Relaxed structures: BaSrPBr

In BaSrPBr, a fraction x of the P atoms was replaced by As. Every composition used one cell of 12 atoms with 3 of these sites, and the atoms and the lattice relaxed.

BaSrPBr (R3m), relaxed in r2SCAN+D3(BJ)-ATM (our DFT code):
{"group": "R3m", "cell": {"a": 4.556, "c": 22.789}, "sites": [["Ba", "3a", 0, 0, 0.9992], ["Br", "3a", 0, 0, 0.2313], ["P", "3a", 0, 0, 0.7406], ["Sr", "3a", 0, 0, 0.4737]]}

BaSrPBr (R3m), relaxed in PBEsol+D3(BJ) (SIESTA):
{"group": "R3m", "cell": {"a": 4.448, "c": 22.147}, "sites": [["Ba", "3a", 0, 0, 0.9977], ["Br", "3a", 0, 0, 0.2308], ["P", "3a", 0, 0, 0.7407], ["Sr", "3a", 0, 0, 0.4756]]}

Ba3Sr3AsP2Br3 (Cm), relaxed in PBEsol (our DFT code):
{"group": "Cm", "cell": {"a": 7.865, "b": 13.623, "c": 7.98, "beta": 109.19}, "sites": [["As", "2a", 0.4071, 0, 0.2211], ["Ba", "2a", 0.1696, 0.5, 0.9952], ["Ba", "4b", 0.1629, 0.1689, 0.9956], ["Br", "2a", 0.399, 0.5, 0.6944], ["Br", "4b", 0.3977, 0.1665, 0.6943], ["P", "4b", 0.407, 0.3334, 0.221], ["Sr", "2a", 0.136, 0, 0.4237], ["Sr", "4b", 0.1438, 0.3307, 0.4234]]}

Ba3Sr3AsP2Br3 (Cm), relaxed in r2SCAN+D3(BJ)-ATM (our DFT code):
{"group": "Cm", "cell": {"a": 7.942, "b": 13.755, "c": 8.044, "beta": 109.23}, "sites": [["As", "2a", 0.4259, 0.5, 0.778], ["Ba", "2a", 0.1639, 0.5, 0.0043], ["Ba", "4b", 0.1701, 0.1688, 0.0039], ["Br", "2a", 0.4345, 0, 0.3059], ["Br", "4b", 0.4358, 0.3335, 0.3059], ["P", "4b", 0.4261, 0.1666, 0.7781], ["Sr", "2a", 0.1973, 0, 0.5774], ["Sr", "4b", 0.19, 0.3309, 0.5777]]}

Ba3Sr3AsP2Br3 (Cm), relaxed in PBEsol+D3(BJ) (SIESTA):
{"group": "Cm", "cell": {"a": 7.758, "b": 13.436, "c": 7.803, "beta": 109.36}, "sites": [["As", "2a", 0.4258, 0.5, 0.7775], ["Ba", "2a", 0.1653, 0.5, 0.0088], ["Ba", "4b", 0.1718, 0.1688, 0.0089], ["Br", "2a", 0.4356, 0, 0.3075], ["Br", "4b", 0.436, 0.3344, 0.3073], ["P", "4b", 0.4259, 0.1667, 0.7778], ["Sr", "2a", 0.1956, 0, 0.5717], ["Sr", "4b", 0.188, 0.3308, 0.5716]]}

Ba3Sr3As2PBr3 (Cm), relaxed in PBEsol (our DFT code):
{"group": "Cm", "cell": {"a": 7.917, "b": 13.712, "c": 7.981, "beta": 109.31}, "sites": [["As", "4b", 0.2595, 0.3333, 0.7789], ["Ba", "2a", 0.0065, 0, 0.0061], ["Ba", "4b", 0.5, 0.1645, 0.0067], ["Br", "2a", 0.2696, 0.5, 0.3052], ["Br", "4b", 0.2679, 0.1666, 0.3052], ["P", "2a", 0.2598, 0, 0.7791], ["Sr", "2a", 0.0197, 0.5, 0.5753], ["Sr", "4b", 0.0276, 0.164, 0.5749]]}

Ba3Sr3As2PBr3 (Cm), relaxed in PBEsol+D3(BJ) (SIESTA):
{"group": "Cm", "cell": {"a": 7.813, "b": 13.53, "c": 7.787, "beta": 109.56}, "sites": [["As", "4b", 0.2591, 0.3334, 0.7774], ["Ba", "2a", 0.0079, 0, 0.0109], ["Ba", "4b", 0.0016, 0.3354, 0.011], ["Br", "2a", 0.2694, 0.5, 0.3069], ["Br", "4b", 0.2689, 0.1675, 0.3072], ["P", "2a", 0.2593, 0, 0.7778], ["Sr", "2a", 0.018, 0.5, 0.5699], ["Sr", "4b", 0.0258, 0.1641, 0.57]]}

BaSrAsBr (R3m), relaxed in r2SCAN (our DFT code):
{"group": "R3m", "cell": {"a": 4.665, "c": 22.952}, "sites": [["As", "3a", 0, 0, 0.7406], ["Ba", "3a", 0, 0, 0.9979], ["Br", "3a", 0, 0, 0.2318], ["Sr", "3a", 0, 0, 0.4746]]}

BaSrAsBr (R3m), relaxed in PBEsol (our DFT code):
{"group": "R3m", "cell": {"a": 4.6, "c": 22.584}, "sites": [["As", "3a", 0, 0, 0.7404], ["Ba", "3a", 0, 0, 0.9972], ["Br", "3a", 0, 0, 0.2317], ["Sr", "3a", 0, 0, 0.4755]]}

BaSrAsBr (R3m), relaxed in r2SCAN+D3(BJ)-ATM (our DFT code):
{"group": "R3m", "cell": {"a": 4.643, "c": 22.765}, "sites": [["As", "3a", 0, 0, 0.7406], ["Ba", "3a", 0, 0, 0.9974], ["Br", "3a", 0, 0, 0.2317], ["Sr", "3a", 0, 0, 0.4751]]}

BaSrAsBr (started in R3m), relaxed in PBEsol+D3(BJ) (SIESTA):
{"group": "Cm", "cell": {"a": 7.87, "b": 4.543, "c": 7.769, "beta": 109.75}, "sites": [["As", "2a", 0.2591, 0, 0.7774], ["Ba", "2a", 0.0045, 0, 0.0132], ["Br", "2a", 0.269, 0.5, 0.3068], ["Sr", "2a", 0.0226, 0.5, 0.5681]]}
